Relaxed structures: ReTi2S2Se4

In ReTi2S2Se4, every Ti atom was replaced by V, Zr, Sn or W. Each began in the structure of ReTi2S2Se4, and the atoms and the lattice relaxed within its symmetry.

ReTi2S2Se4 (P3m1), unstable to distortion according to a learned potential, relaxed in r2SCAN+rVV10 (VASP):
{"group": "P3m1", "cell": {"a": 3.4, "c": 19.347}, "sites": [["Re", "1a", 0, 0, 0.9983], ["S", "1b", "1/3", "2/3", 0.0712], ["S", "1b", "1/3", "2/3", 0.9251], ["Se", "1a", 0, 0, 0.5968], ["Se", "1a", 0, 0, 0.7646], ["Se", "1b", "1/3", "2/3", 0.2613], ["Se", "1b", "1/3", "2/3", 0.4292], ["Ti", "1a", 0, 0, 0.3455], ["Ti", "1b", "1/3", "2/3", 0.6803]]}

ReV2S2Se4 (P3m1), spin-polarized, unstable to distortion according to a learned potential, relaxed in rev-vdW-DF2 (VASP):
{"group": "P3m1", "cell": {"a": 3.294, "c": 19.059}, "sites": [["Re", "1a", 0, 0, 0.9975], ["S", "1b", "1/3", "2/3", 0.0744], ["S", "1b", "1/3", "2/3", 0.92], ["Se", "1a", 0, 0, 0.5955], ["Se", "1a", 0, 0, 0.7632], ["Se", "1b", "1/3", "2/3", 0.2634], ["Se", "1b", "1/3", "2/3", 0.4315], ["V", "1a", 0, 0, 0.3477], ["V", "1b", "1/3", "2/3", 0.6791]]}

ReZr2S2Se4 (P3m1), unstable to distortion according to a learned potential, relaxed in rev-vdW-DF2 (VASP):
{"group": "P3m1", "cell": {"a": 3.521, "c": 19.424}, "sites": [["Re", "1a", 0, 0, 0.9991], ["S", "1b", "1/3", "2/3", 0.0705], ["S", "1b", "1/3", "2/3", 0.9273], ["Se", "1a", 0, 0, 0.593], ["Se", "1a", 0, 0, 0.7721], ["Se", "1b", "1/3", "2/3", 0.2531], ["Se", "1b", "1/3", "2/3", 0.4322], ["Zr", "1a", 0, 0, 0.3427], ["Zr", "1b", "1/3", "2/3", 0.6822]]}

ReSn2S2Se4 (P3m1), unstable to distortion according to a learned potential, relaxed in rev-vdW-DF2 (VASP):
{"group": "P3m1", "cell": {"a": 3.587, "c": 18.636}, "sites": [["Re", "1a", 0, 0, 0.9985], ["S", "1b", "1/3", "2/3", 0.0719], ["S", "1b", "1/3", "2/3", 0.9247], ["Se", "1a", 0, 0, 0.5768], ["Se", "1a", 0, 0, 0.7698], ["Se", "1b", "1/3", "2/3", 0.2556], ["Se", "1b", "1/3", "2/3", 0.4492], ["Sn", "1a", 0, 0, 0.3505], ["Sn", "1b", "1/3", "2/3", 0.6753]]}

ReW2S2Se4 (P3m1), unstable to distortion according to a learned potential, relaxed in rev-vdW-DF2 (VASP):
{"group": "P3m1", "cell": {"a": 3.297, "c": 19.615}, "sites": [["Re", "1a", 0, 0, 0.9974], ["S", "1b", "1/3", "2/3", 0.0717], ["S", "1b", "1/3", "2/3", 0.9229], ["Se", "1a", 0, 0, 0.5941], ["Se", "1a", 0, 0, 0.7664], ["Se", "1b", "1/3", "2/3", 0.2603], ["Se", "1b", "1/3", "2/3", 0.4326], ["W", "1a", 0, 0, 0.3464], ["W", "1b", "1/3", "2/3", 0.6803]]}

ReW2S2Se4 (P3m1), held on the lattice of ReTi2S2Se4, relaxed in r2SCAN+rVV10 (VASP):
{"group": "P3m1", "cell": {"a": 3.4, "c": 19.351}, "sites": [["Re", "1a", 0, 0, 0.9975], ["S", "1b", "1/3", "2/3", 0.0701], ["S", "1b", "1/3", "2/3", 0.9248], ["Se", "1a", 0, 0, 0.5957], ["Se", "1a", 0, 0, 0.7646], ["Se", "1b", "1/3", "2/3", 0.2621], ["Se", "1b", "1/3", "2/3", 0.4309], ["W", "1a", 0, 0, 0.3465], ["W", "1b", "1/3", "2/3", 0.6802]]}

ReW2S2Se4 (P3m1), held on the lattice of ReTi2S2Se4, relaxed in rev-vdW-DF2 (VASP):
{"group": "P3m1", "cell": {"a": 3.389, "c": 19.153}, "sites": [["Re", "1a", 0, 0, 0.9977], ["S", "1b", "1/3", "2/3", 0.0717], ["S", "1b", "1/3", "2/3", 0.9235], ["Se", "1a", 0, 0, 0.5938], ["Se", "1a", 0, 0, 0.7665], ["Se", "1b", "1/3", "2/3", 0.26], ["Se", "1b", "1/3", "2/3", 0.4327], ["W", "1a", 0, 0, 0.3463], ["W", "1b", "1/3", "2/3", 0.6801]]}
